Crystal record: La9Y2Fe4In9 (Cmmm)

The starting structure is that of La11Ni4In9 (Cmmm), with Ni replaced by Fe, and the La on one of its sites replaced by Y.

VASP relaxed the atoms and the lattice in PBE, with PBE PAW potentials (Fe_pv, Y_sv, In_d, La), a 520 eV cutoff, Gaussian smearing of 0.1 eV and 2×2×7 k-points along the computed cell's own vectors. The spins are collinear and spin–orbit coupling is left out, so no moment has an orbital part. An atom's moment is the part within a sphere round it, so the atoms' moments needn't add up to the cell's. In a test, such moments on V to Ni lay typically 0.2 to 0.4 μB from measured ordered moments. In a test, a search of spin orders like the one below ended with antiparallel spins for three in four known antiferromagnets, and with parallel ones for seven in eight ferromagnets.

Computing times, on virtual CPUs of a shared Intel Xeon server
Method | k-points | Work | Runs | Total CPU time
PBE (VASP) | 2×2×7 | 1 cell of 24 atoms, relaxed | 5 | 11 h
A total includes any relaxation, mostly from another method's geometry, and further runs for band edges, spin states, other properties or references, whose cells and meshes can differ.

The PBE formation energy is against the pure elements, each relaxed by the same method, and has no fitted corrections. In a test on known compounds, such values lay typically 0.05 eV per atom from measured enthalpies, and over 0.18 in one case of ten. It doesn't show whether the crystal is stable against other compounds.

The crystal is orthorhombic (Cmmm). Its 24-atom cell in extended XYZ format, in Å:
24
Lattice="7.5723 -11.1664 0 7.5723 11.1664 0 0 0 3.814" pbc="T T T"
Fe 5.275 2.258 1.907
Fe 9.87 -2.258 1.907
Fe 5.275 -2.258 1.907
Fe 9.87 2.258 1.907
Y 7.572 -2.747 0
Y 7.572 2.747 0
In 9.052 -5.127 1.907
In 6.092 5.127 1.907
In 9.052 5.127 1.907
In 6.092 -5.127 1.907
In 2.317 1.544 1.907
In 12.827 -1.544 1.907
In 2.317 -1.544 1.907
In 12.827 1.544 1.907
In 7.572 0 1.907
La 4.785 0 0
La 10.36 0 0
La 0 0 0
La 3.767 3.802 0
La 11.377 -3.802 0
La 3.767 -3.802 0
La 11.377 3.802 0
La 7.572 -7.544 0
La 7.572 7.544 0

Spin moments in μB, in the same order of atoms:
PBE: 1.90 1.90 1.90 1.90 −0.19 −0.19 0.00 0.00 0.00 0.00 −0.01 −0.01 −0.01 −0.01 0.00 −0.13 −0.13 0.00 −0.14 −0.14 −0.14 −0.14 −0.02 −0.02

Property | Method and value
Net spin moment of the 24-atom cell | PBE gives 5.43 μB
Formation energy | PBE gives −0.319 eV/atom
Volume | PBE gives 26.87 Å³ per atom

In PBE the state given has parallel spins, and no gap or one of under 0.1 eV. Its spins started with sizes of 3 μB on Fe. The crystal was first relaxed from a start with parallel spins, and two other patterns of signs were then tried at that geometry. The first state is the one given. The nearest other had antiparallel spins that cancel, and lay 25 meV per atom of Fe above it. An order that wasn't tried may lie lower. The relaxation kept the symmetry of the atoms and their starting spins. Any distortions of under 0.02 Å were then averaged out.